Relaxed structures: K2NaCl3

Films of K2NaCl3 with (110) faces were cut to different thicknesses. Each has the bulk's composition, and bare surfaces. Indices refer to the conventional cell of the ordered crystal (I4/mmm). On the cubic axes of the simpler crystal in which Na and K aren't told apart, (110) is of the type {100}. The in-plane lattice was held at the bulk's, and all atoms relaxed.

K2NaCl3 (I4/mmm), relaxed in PBE (VASP):
{"group": "I4/mmm", "cell": {"a": 4.397, "c": 18.377}, "sites": [["Cl", "2b", 0, 0, 0.5], ["Cl", "4e", 0, 0, 0.1583], ["K", "4e", 0, 0, 0.3344], ["Na", "2a", 0, 0, 0]]}

The (110) surface of K2NaCl3 (I4/mmm), 6.2 Å film, relaxed in PBE (VASP):
12
Lattice="9.7001 -0.0003 0 -1.9926 5.8899 0 0 0 16.0983" pbc="T T F"
K 2.9 0.981 6.47
Cl 5.964 2.018 6.453
Cl 1.743 3.872 6.453
K 4.808 4.908 6.47
Cl 0 0 6.583
Na -0.996 2.945 6.785
Na 0 0 9.313
Cl -0.996 2.945 9.515
Cl 2.74 0.927 9.646
K 5.804 1.964 9.628
K 1.904 3.926 9.628
Cl 4.968 4.963 9.646

The (110) surface of K2NaCl3 (I4/mmm), 9.3 Å film, relaxed in PBE (VASP):
18
Lattice="9.7001 -0.0003 0 -1.9926 5.8899 0 0 0 19.1967" pbc="T T F"
K 2.884 0.976 6.443
Cl 5.992 2.027 6.404
Cl 1.716 3.863 6.404
K 4.824 4.914 6.443
Cl 0 0 6.787
Na -0.996 2.945 6.839
Na 0 0 9.598
Cl 2.821 0.954 9.598
K 5.802 1.963 9.598
Cl -0.996 2.945 9.598
K 1.905 3.927 9.598
Cl 4.887 4.935 9.598
Cl 0 0 12.41
Na -0.996 2.945 12.358
K 2.884 0.976 12.754
Cl 5.992 2.027 12.793
Cl 1.716 3.863 12.793
K 4.824 4.914 12.754

The (110) surface of K2NaCl3 (I4/mmm), 12.4 Å film, relaxed in PBE (VASP):
24
Lattice="9.7001 -0.0003 0 -1.9926 5.8899 0 0 0 22.295" pbc="T T F"
K 2.874 0.972 6.428
Cl 6.001 2.03 6.397
Cl 1.707 3.859 6.397
K 4.834 4.917 6.428
Cl 0 0 6.832
Na -0.996 2.945 6.923
Na 0 0 9.646
Cl 2.797 0.946 9.572
K 5.801 1.963 9.573
K 1.906 3.927 9.573
Cl 4.91 4.943 9.572
Cl -0.996 2.945 9.722
Cl 0 0 12.573
Na -0.996 2.945 12.649
K 2.902 0.982 12.722
Cl 5.906 1.998 12.723
Cl 1.801 3.891 12.723
K 4.805 4.908 12.722
Na 0 0 15.372
Cl -0.996 2.945 15.463
Cl 2.703 0.915 15.898
K 5.83 1.972 15.867
K 1.877 3.917 15.867
Cl 5.004 4.975 15.898
